Relaxed structures: Al2O3

In Al2O3, one Al atom in 16 (4-fold site) was replaced by Cd or Pb. All runs used one cell of 40 atoms, in which the atoms and the lattice relaxed.

Al2O3 (C2/m), relaxed in r2SCAN+rVV10:
{"group": "C2/m", "cell": {"a": 11.776, "b": 2.905, "c": 5.613, "beta": 104.05}, "sites": [["Al", "4i", 0.0906, 0, 0.2958], ["Al", "4i", 0.1581, 0.5, 0.8171], ["O", "4i", 0.0048, 0.5, 0.2431], ["O", "4i", 0.1613, 0, 0.6089], ["O", "4i", 0.1733, 0, 0.0664]]}

Pb substituting for Al (4-fold site) in Al2O3 (C2/m), 1 in 16, spin-polarized, relaxed in r2SCAN:
40
Lattice="4.5935 1.4742 5.5166 -5.974 4.4212 0.0255 -1.3869 -5.9033 5.549" pbc="T T T"
Al -2.189 1.52 1.022
Pb 0.685 -0.004 1.654
O -2.36 0.012 2.191
O -2.528 3.008 2.181
O -4.927 1.465 3.382
O 1.151 0.004 3.696
Al -2.03 -2.982 3.916
Al -2.007 0.012 3.924
Al -2.078 2.965 3.916
O -1.095 -1.49 4.199
O -1.093 1.505 4.202
O -1.107 4.437 4.189
Al -5.172 -0.021 4.474
Al 0.756 -1.537 4.6
Al 0.758 1.529 4.616
O -3.361 -2.975 5.131
O -3.32 0.035 5.148
O 2.629 1.523 5.186
O -3.39 2.873 5.188
O -5.18 -1.469 5.689
O 0.592 -2.964 5.917
O 0.591 2.934 5.942
O 0.598 0.008 6.012
Al -3.481 -1.481 6.529
Al 2.371 -0.046 6.589
Al -3.523 1.454 6.563
O -1.83 4.139 6.822
O -1.81 -4.14 6.854
O -1.66 -1.449 6.877
O -1.682 1.427 6.886
Al -0.687 -2.873 7.195
Al -0.741 -0.002 7.165
Al -0.727 2.858 7.18
O 2.088 -1.538 7.728
O -3.85 -0.03 7.701
O -0.274 0.004 8.831
O -0.327 -2.954 8.924
Al -3.465 -0.008 9.446
O 3.506 -2.987 9.701
Al -0.584 -1.444 9.974
